Relaxed structures: Sc2Ge2O7

Films of Sc2Ge2O7 with (110) faces were cut to different thicknesses. Each has the bulk's composition, and bare surfaces. The in-plane lattice was held at the bulk's, and all atoms relaxed.

The (110) surface of Sc2Ge2O7 (C2/m), 5.1 Å film, relaxed in HSE06:
11
Lattice="4.9227 -0.0092 0 -0.7117 5.4045 0 0 0 17.2892" pbc="T T F"
O 1.437 1.105 6.579
O 3.419 3.537 6.554
Sc -0.144 4.83 7.234
Ge 2.335 2.402 7.308
O 1.171 3.536 8.086
O 3.16 1.64 8.645
O -0.485 5.158 9.203
Ge 3.984 0.879 9.981
Sc 0.83 3.864 10.055
O -0.04 2.185 10.711
O 2.19 5.148 10.736

The (110) surface of Sc2Ge2O7 (C2/m), 5.1 Å film, relaxed in PBEsol:
11
Lattice="4.9291 0.0002 0 -0.7024 5.3944 0 0 0 17.2892" pbc="T T F"
O 3.435 3.546 6.541
O 1.428 1.101 6.568
Sc -0.149 4.83 7.245
Ge 2.344 2.402 7.294
O 1.173 3.546 8.079
O 3.167 1.644 8.645
O -0.471 5.136 9.211
Ge 3.99 0.885 9.995
Sc 0.851 3.852 10.044
O -0.023 2.186 10.721
O 2.197 5.135 10.749

The (110) surface of Sc2Ge2O7 (C2/m), 5.1 Å film, relaxed in r2SCAN:
11
Lattice="4.9208 -0.0092 0 -0.7114 5.4036 0 0 0 17.2892" pbc="T T F"
O 3.418 3.533 6.542
O 1.432 1.108 6.571
Sc -0.149 4.832 7.233
Ge 2.335 2.401 7.305
O 1.172 3.538 8.085
O 3.159 1.64 8.645
O -0.487 5.155 9.204
Ge 3.983 0.879 9.985
Sc 0.834 3.861 10.056
O -0.035 2.181 10.719
O 2.188 5.151 10.747

The (110) surface of Sc2Ge2O7 (C2/m), 10.3 Å film, relaxed in HSE06:
22
Lattice="4.9227 -0.0092 0 -0.7117 5.4045 0 0 0 22.4273" pbc="T T F"
O 3.343 3.65 6.471
O 1.51 1.117 6.767
Sc -0.128 4.802 7.241
Ge 2.359 2.514 7.358
O 1.175 3.567 8.205
O 3.498 1.99 8.588
O 4.174 5.02 9.122
Ge 3.914 0.883 9.844
Sc 0.665 3.819 10.24
O 2.512 0.192 10.614
O -0.019 1.918 10.861
O 2.115 3.017 11.566
O -0.416 4.743 11.813
Sc 1.431 1.116 12.187
Ge 3.104 4.043 12.583
O 2.133 5.31 13.305
O 3.521 2.935 13.839
O 0.921 1.368 14.222
Ge -0.263 2.42 15.069
Sc 2.224 0.132 15.186
O 0.586 3.818 15.66
O 3.675 1.276 15.956

The (110) surface of Sc2Ge2O7 (C2/m), 10.3 Å film, relaxed in PBEsol:
22
Lattice="4.9291 0.0002 0 -0.7024 5.3944 0 0 0 22.4273" pbc="T T F"
O 3.38 3.678 6.472
O 1.545 1.124 6.792
Sc -0.102 4.814 7.258
Ge 2.399 2.535 7.372
O 1.197 3.588 8.218
O 3.567 2.052 8.613
O 4.192 5.021 9.128
Ge 3.92 0.898 9.867
Sc 0.667 3.807 10.234
O 2.503 0.19 10.62
O -0.021 1.927 10.903
O 2.129 3.004 11.524
O -0.395 4.741 11.808
Sc 1.441 1.123 12.193
Ge 3.117 4.033 12.56
O 2.142 5.304 13.299
O 3.47 2.878 13.814
O 0.911 1.342 14.209
Ge -0.291 2.396 15.055
Sc 2.21 0.117 15.169
O 0.563 3.806 15.635
O 3.657 1.252 15.956

The (110) surface of Sc2Ge2O7 (C2/m), 10.3 Å film, relaxed in r2SCAN:
22
Lattice="4.9208 -0.0092 0 -0.7114 5.4036 0 0 0 22.4273" pbc="T T F"
O 3.355 3.668 6.462
O 1.534 1.132 6.78
Sc -0.114 4.818 7.243
Ge 2.381 2.535 7.365
O 1.19 3.583 8.211
O 3.533 2.031 8.598
O 4.164 5.024 9.123
Ge 3.908 0.893 9.846
Sc 0.658 3.814 10.237
O 2.498 0.199 10.603
O -0.029 1.917 10.885
O 2.124 3.017 11.543
O -0.403 4.735 11.824
Sc 1.437 1.12 12.19
Ge 3.108 4.031 12.581
O 2.14 5.304 13.305
O 3.483 2.894 13.83
O 0.905 1.351 14.216
Ge -0.286 2.399 15.062
Sc 2.209 0.115 15.184
O 0.561 3.802 15.647
O 3.661 1.256 15.965

The (110) surface of Sc2Ge2O7 (C2/m), 15.4 Å film, relaxed in HSE06:
33
Lattice="4.9227 -0.0092 0 -0.7117 5.4045 0 0 0 27.5653" pbc="T T F"
O 3.324 3.662 6.46
O 1.488 1.15 6.736
Sc -0.145 4.831 7.202
Ge 2.33 2.541 7.351
O 1.143 3.602 8.187
O 3.412 2.034 8.633
O 4.162 5.078 9.07
Ge 3.91 0.911 9.849
Sc 0.637 3.867 10.221
O 2.523 0.205 10.652
O -0.025 1.986 10.826
O 2.054 3.062 11.671
O -0.522 4.87 11.677
Sc 1.379 1.138 12.19
Ge 3.053 4.185 12.564
O 2.056 5.361 13.388
O 3.859 3.285 13.783
O 0.739 1.218 14.177
Ge -0.258 2.394 15.002
Sc 2.128 0.037 15.375
O 3.317 1.709 15.888
O 0.74 3.517 15.894
O 2.82 4.593 16.739
O 0.983 0.97 16.914
Sc 2.158 2.713 17.344
Ge 4.518 0.255 17.716
O 3.555 1.492 18.496
O 4.305 4.537 18.932
O 1.651 2.977 19.378
Ge 0.465 4.039 20.214
Sc 2.94 1.748 20.363
O 2.018 0.025 20.829
O 4.393 2.908 21.106

The (110) surface of Sc2Ge2O7 (C2/m), 15.4 Å film, relaxed in PBEsol:
33
Lattice="4.9291 0.0002 0 -0.7024 5.3944 0 0 0 27.5653" pbc="T T F"
O 3.366 3.676 6.465
O 1.535 1.145 6.764
Sc -0.112 4.831 7.218
Ge 2.375 2.55 7.374
O 1.165 3.612 8.204
O 3.468 2.103 8.687
O 4.187 5.082 9.07
Ge 3.925 0.918 9.884
Sc 0.643 3.855 10.219
O 2.52 0.197 10.667
O -0.024 2 10.874
O 2.062 3.05 11.657
O -0.514 4.878 11.659
Sc 1.385 1.145 12.201
Ge 3.063 4.188 12.551
O 2.064 5.37 13.39
O 3.87 3.287 13.783
O 0.746 1.204 14.176
Ge -0.252 2.386 15.014
Sc 2.128 0.035 15.364
O 3.325 1.696 15.906
O 0.748 3.524 15.908
O 2.834 4.574 16.691
O 0.993 0.983 16.898
Sc 2.167 2.719 17.346
Ge 4.517 0.261 17.681
O 3.553 1.492 18.496
O 4.271 4.471 18.878
O 1.645 2.962 19.361
Ge 0.435 4.024 20.191
Sc 2.922 1.743 20.348
O 1.978 0.035 20.802
O 4.374 2.898 21.1

The (110) surface of Sc2Ge2O7 (C2/m), 15.4 Å film, relaxed in r2SCAN:
33
Lattice="4.9208 -0.0092 0 -0.7114 5.4036 0 0 0 27.5653" pbc="T T F"
O 3.329 3.686 6.445
O 1.508 1.171 6.742
Sc -0.137 4.853 7.197
Ge 2.345 2.567 7.353
O 1.151 3.623 8.187
O 3.438 2.087 8.642
O 4.15 5.095 9.062
Ge 3.902 0.932 9.847
Sc 0.631 3.874 10.214
O 2.51 0.222 10.639
O -0.037 1.999 10.844
O 2.058 3.07 11.66
O -0.518 4.878 11.674
Sc 1.379 1.149 12.193
Ge 3.057 4.189 12.561
O 2.061 5.37 13.384
O 3.857 3.285 13.783
O 0.732 1.208 14.181
Ge -0.264 2.389 15.004
Sc 2.126 0.026 15.373
O 3.311 1.7 15.891
O 0.735 3.508 15.905
O 2.83 4.579 16.721
O 0.995 0.952 16.927
Sc 2.162 2.704 17.351
Ge 4.523 0.233 17.718
O 3.564 1.474 18.503
O 4.276 4.482 18.924
O 1.642 2.955 19.378
Ge 0.449 4.011 20.213
Sc 2.93 1.726 20.368
O 1.997 0.004 20.823
O 4.385 2.883 21.121
